Relaxed structures: KBr

The amount of Ba in strained KBr was varied, by putting it in place of one K atom in cells of 32, 16 and 8 atoms. In each cell the atoms and the lattice normal to the strained plane relaxed.

KBr (R-3m), under -2.4% of biaxial strain in the (111) plane, relaxed in r2SCAN+SOC (VASP):
{"group": "R-3m", "cell": {"a": 4.611, "c": 11.616}, "sites": [["Br", "3b", 0, 0, 0.5], ["K", "3a", 0, 0, 0]]}

Ba substituting for K in KBr (R-3m), under -2.4% of biaxial strain in the (111) plane, 6.25% Ba, spin-polarized, relaxed in PBE (GPAW):
{"group": "R-3m", "cell": {"a": 18.445, "c": 12.126}, "sites": [["Ba", "3a", 0, 0, 0], ["Br", "3b", 0, 0, 0.5], ["Br", "9d", 0, 0.5, 0.5], ["Br", "18g", 0, 0.2519, 0.5], ["Br", "18h", 0.0808, 0.1617, 0.1681], ["K", "9e", 0, 0.5, 0], ["K", "18f", 0, 0.251, 0], ["K", "18h", 0.0845, 0.169, 0.6618]]}

Ba substituting for K in KBr (R-3m), under -2.4% of biaxial strain in the (111) plane, 6.25% Ba, spin-polarized, relaxed in PBEsol (SIESTA):
{"group": "R-3m", "cell": {"a": 18.445, "c": 11.678}, "sites": [["Ba", "3a", 0, 0, 0], ["Br", "3b", 0, 0, 0.5], ["Br", "9d", 0, 0.5, 0.5], ["Br", "18g", 0, 0.2512, 0.5], ["Br", "18h", 0.0809, 0.1617, 0.1665], ["K", "9e", 0, 0.5, 0], ["K", "18f", 0, 0.2513, 0], ["K", "18h", 0.0845, 0.169, 0.6619]]}

Ba substituting for K in KBr (R-3m), under -2.4% of biaxial strain in the (111) plane, 12.5% Ba, relaxed in PBE (GPAW):
{"group": "R-3m", "cell": {"a": 9.222, "c": 24.724}, "sites": [["Ba", "3a", 0, 0, 0], ["Br", "6c", 0, 0, 0.2501], ["Br", "18h", 0.0085, 0.5042, 0.7481], ["K", "3b", 0, 0, 0.5], ["K", "9d", 0, 0.5, 0.5], ["K", "9e", 0, 0.5, 0]]}

Ba substituting for K in KBr (R-3m), under -2.4% of biaxial strain in the (111) plane, 12.5% Ba, relaxed in PBEsol (SIESTA):
{"group": "R-3m", "cell": {"a": 9.222, "c": 23.849}, "sites": [["Ba", "3a", 0, 0, 0], ["Br", "6c", 0, 0, 0.2501], ["Br", "18h", 0.009, 0.5045, 0.748], ["K", "3b", 0, 0, 0.5], ["K", "9d", 0, 0.5, 0.5], ["K", "9e", 0, 0.5, 0]]}

Ba substituting for K in KBr (R-3m), under -2.4% of biaxial strain in the (111) plane, 25% Ba, relaxed in PBE (GPAW) (doubtful):
{"group": "R-3m", "cell": {"a": 9.222, "c": 12.365}, "sites": [["Ba", "3a", 0, 0, 0], ["Br", "3b", 0, 0, 0.5], ["Br", "9d", 0, 0.5, 0.5], ["K", "9e", 0, 0.5, 0]]}

Ba substituting for K in KBr (R-3m), under -2.4% of biaxial strain in the (111) plane, 25% Ba, relaxed in PBE+D3(BJ) (ABINIT):
{"group": "R-3m", "cell": {"a": 9.222, "c": 11.967}, "sites": [["Ba", "3a", 0, 0, 0], ["Br", "3b", 0, 0, 0.5], ["Br", "9d", 0, 0.5, 0.5], ["K", "9e", 0, 0.5, 0]]}

Ba substituting for K in KBr (R-3m), under -2.4% of biaxial strain in the (111) plane, 25% Ba, relaxed in r2SCAN+SOC (VASP):
{"group": "R-3m", "cell": {"a": 9.222, "c": 11.781}, "sites": [["Ba", "3a", 0, 0, 0], ["Br", "3b", 0, 0, 0.5], ["Br", "9d", 0, 0.5, 0.5], ["K", "9e", 0, 0.5, 0]]}

Ba substituting for K in KBr (R-3m), under -2.4% of biaxial strain in the (111) plane, 25% Ba, relaxed in PBEsol (SIESTA):
{"group": "R-3m", "cell": {"a": 9.222, "c": 11.847}, "sites": [["Ba", "3a", 0, 0, 0], ["Br", "3b", 0, 0, 0.5], ["Br", "9d", 0, 0.5, 0.5], ["K", "9e", 0, 0.5, 0]]}
